Relaxed structures: V2Cr3

In V2Cr3, every V atom was replaced by Ti, Nb, Mo or Ta. Each began in the structure of V2Cr3, and the atoms and the lattice relaxed within its symmetry.

Ti2Cr3 (I4/mmm), relaxed in PBEsol (VASP):
{"group": "I4/mmm", "cell": {"a": 2.928, "c": 15.061}, "sites": [["Cr", "2a", 0, 0, 0], ["Cr", "4e", 0, 0, 0.2093], ["Ti", "4e", 0, 0, 0.4004]]}

Nb2Cr3 (I4/mmm), relaxed in PBEsol (VASP):
{"group": "I4/mmm", "cell": {"a": 3.004, "c": 15.187}, "sites": [["Cr", "2a", 0, 0, 0], ["Cr", "4e", 0, 0, 0.2068], ["Nb", "4e", 0, 0, 0.399]]}

Mo2Cr3 (I4/mmm), relaxed in PBEsol (VASP):
{"group": "I4/mmm", "cell": {"a": 2.955, "c": 14.768}, "sites": [["Cr", "2a", 0, 0, 0], ["Cr", "4e", 0, 0, 0.2035], ["Mo", "4e", 0, 0, 0.3983]]}

Ta2Cr3 (I4/mmm), relaxed in PBEsol (VASP):
{"group": "I4/mmm", "cell": {"a": 3.009, "c": 15.18}, "sites": [["Cr", "2a", 0, 0, 0], ["Cr", "4e", 0, 0, 0.2069], ["Ta", "4e", 0, 0, 0.399]]}

Ta2Cr3 (I4/mmm), held on the lattice of V2Cr3, relaxed in r2SCAN (VASP):
{"group": "I4/mmm", "cell": {"a": 2.875, "c": 14.446}, "sites": [["Cr", "2a", 0, 0, 0], ["Cr", "4e", 0, 0, 0.2073], ["Ta", "4e", 0, 0, 0.3988]]}

Ta2Cr3 (I4/mmm), held on the lattice of V2Cr3, relaxed in PBEsol (VASP):
{"group": "I4/mmm", "cell": {"a": 2.86, "c": 14.357}, "sites": [["Cr", "2a", 0, 0, 0], ["Cr", "4e", 0, 0, 0.2067], ["Ta", "4e", 0, 0, 0.3987]]}
